Relaxed structures: W2B

In W2B, one B atom in 8 was replaced by F or P. All runs used one cell of 24 atoms, in which the atoms and the lattice relaxed.

F substituting for B in W2B (I4/mcm), 1 in 8, relaxed in r2SCAN:
{"group": "I422", "cell": {"a": 7.871, "c": 9.626}, "sites": [["B", "2a", 0, 0, 0], ["B", "4c", 0, 0.5, 0], ["B", "4d", 0, 0.5, 0.25], ["B", "4e", 0, 0, 0.2404], ["F", "2b", 0, 0, 0.5], ["W", "16k", 0.0777, 0.255, 0.369], ["W", "16k", 0.0831, 0.2516, 0.8777]]}

F substituting for B in W2B (I4/mcm), 1 in 8, relaxed in PBEsol:
{"group": "I422", "cell": {"a": 7.837, "c": 9.604}, "sites": [["B", "2a", 0, 0, 0], ["B", "4c", 0, 0.5, 0], ["B", "4d", 0, 0.5, 0.25], ["B", "4e", 0, 0, 0.2409], ["F", "2b", 0, 0, 0.5], ["W", "16k", 0.0777, 0.2548, 0.3691], ["W", "16k", 0.0832, 0.2514, 0.8777]]}

F substituting for B in W2B (I4/mcm), 1 in 8, relaxed in r2SCAN+SOC:
{"group": "I422", "cell": {"a": 7.88, "c": 9.606}, "sites": [["B", "2a", 0, 0, 0], ["B", "4c", 0, 0.5, 0], ["B", "4d", 0, 0.5, 0.25], ["B", "4e", 0, 0, 0.24], ["F", "2b", 0, 0, 0.5], ["W", "16k", 0.078, 0.2553, 0.3689], ["W", "16k", 0.0829, 0.2517, 0.8777]]}

F substituting for B in W2B (I4/mcm), 1 in 8, relaxed in HSE06:
{"group": "I422", "cell": {"a": 7.85, "c": 9.615}, "sites": [["B", "2a", 0, 0, 0], ["B", "4c", 0, 0.5, 0], ["B", "4d", 0, 0.5, 0.25], ["B", "4e", 0, 0, 0.2408], ["F", "2b", 0, 0, 0.5], ["W", "16k", 0.0776, 0.2545, 0.3689], ["W", "16k", 0.0828, 0.2517, 0.8776]]}

F substituting for B in W2B (I4/mcm), 1 in 8, relaxed in HISS:
{"group": "I422", "cell": {"a": 7.83, "c": 9.583}, "sites": [["B", "2a", 0, 0, 0], ["B", "4c", 0, 0.5, 0], ["B", "4d", 0, 0.5, 0.25], ["B", "4e", 0, 0, 0.2406], ["F", "2b", 0, 0, 0.5], ["W", "16k", 0.0778, 0.2543, 0.369], ["W", "16k", 0.0825, 0.2519, 0.8775]]}

P substituting for B in W2B (I4/mcm), 1 in 8, relaxed in r2SCAN:
{"group": "I422", "cell": {"a": 7.927, "c": 9.538}, "sites": [["B", "2a", 0, 0, 0], ["B", "4c", 0, 0.5, 0], ["B", "4d", 0, 0.5, 0.25], ["B", "4e", 0, 0, 0.2411], ["P", "2b", 0, 0, 0.5], ["W", "16k", 0.0806, 0.2551, 0.3716], ["W", "16k", 0.0818, 0.2499, 0.8759]]}

P substituting for B in W2B (I4/mcm), 1 in 8, relaxed in PBEsol:
{"group": "I422", "cell": {"a": 7.893, "c": 9.524}, "sites": [["B", "2a", 0, 0, 0], ["B", "4c", 0, 0.5, 0], ["B", "4d", 0, 0.5, 0.25], ["B", "4e", 0, 0, 0.2417], ["P", "2b", 0, 0, 0.5], ["W", "16k", 0.0806, 0.2553, 0.3716], ["W", "16k", 0.0818, 0.2497, 0.8759]]}

P substituting for B in W2B (I4/mcm), 1 in 8, relaxed in r2SCAN+SOC:
{"group": "I422", "cell": {"a": 7.928, "c": 9.531}, "sites": [["B", "2a", 0, 0, 0], ["B", "4c", 0, 0.5, 0], ["B", "4d", 0, 0.5, 0.25], ["B", "4e", 0, 0, 0.2409], ["P", "2b", 0, 0, 0.5], ["W", "16k", 0.0806, 0.255, 0.3716], ["W", "16k", 0.0816, 0.2499, 0.8759]]}

P substituting for B in W2B (I4/mcm), 1 in 8, relaxed in HSE06:
{"group": "I422", "cell": {"a": 7.912, "c": 9.515}, "sites": [["B", "2a", 0, 0, 0], ["B", "4c", 0, 0.5, 0], ["B", "4d", 0, 0.5, 0.25], ["B", "4e", 0, 0, 0.241], ["P", "2b", 0, 0, 0.5], ["W", "16k", 0.0805, 0.255, 0.3717], ["W", "16k", 0.0816, 0.2498, 0.8758]]}

P substituting for B in W2B (I4/mcm), 1 in 8, relaxed in HISS:
{"group": "I422", "cell": {"a": 7.89, "c": 9.477}, "sites": [["B", "2a", 0, 0, 0], ["B", "4c", 0, 0.5, 0], ["B", "4d", 0, 0.5, 0.25], ["B", "4e", 0, 0, 0.2409], ["P", "2b", 0, 0, 0.5], ["W", "16k", 0.0806, 0.2548, 0.3718], ["W", "16k", 0.0815, 0.2499, 0.8757]]}
